Relaxed structures: FeTeS

A uniaxial stress strained FeTeS along [010]. Positive strain is tensile. Indices refer to the conventional cell of the ordered crystal (P21/c). The atoms and the rest of the lattice relaxed, so that the only stress is the imposed one.

FeTeS (P21/c), -1% uniaxial strain along [010], relaxed in PBE (VASP):
{"group": "P2_1/c", "cell": {"a": 5.895, "b": 5.867, "c": 5.98, "beta": 94.63}, "sites": [["Fe", "2a", 0, 0, 0], ["Fe", "2d", 0.5, 0, 0.5], ["S", "4e", 0.1347, 0.628, 0.8737], ["Te", "4e", 0.3616, 0.1297, 0.8557]]}

FeTeS (P21/c), +1% uniaxial strain along [010], relaxed in PBE (VASP):
{"group": "P2_1/c", "cell": {"a": 5.884, "b": 5.986, "c": 5.959, "beta": 94.85}, "sites": [["Fe", "2a", 0, 0, 0], ["Fe", "2d", 0.5, 0, 0.5], ["S", "4e", 0.1367, 0.6255, 0.8708], ["Te", "4e", 0.3622, 0.1313, 0.8571]]}

FeTeS (P21/c), +2% uniaxial strain along [010], relaxed in PBE (VASP):
{"group": "P2_1/c", "cell": {"a": 5.88, "b": 6.045, "c": 5.948, "beta": 94.98}, "sites": [["Fe", "2a", 0, 0, 0], ["Fe", "2d", 0.5, 0, 0.5], ["S", "4e", 0.1377, 0.624, 0.8691], ["Te", "4e", 0.3625, 0.1319, 0.8578]]}

FeTeS (P21/c), +2% uniaxial strain along [010], other dimensions held, relaxed in PBE (VASP):
{"group": "P2_1/c", "cell": {"a": 5.889, "b": 6.045, "c": 5.969, "beta": 94.73}, "sites": [["Fe", "2a", 0, 0, 0], ["Fe", "2d", 0.5, 0, 0.5], ["S", "4e", 0.1374, 0.624, 0.8697], ["Te", "4e", 0.3629, 0.1318, 0.858]]}
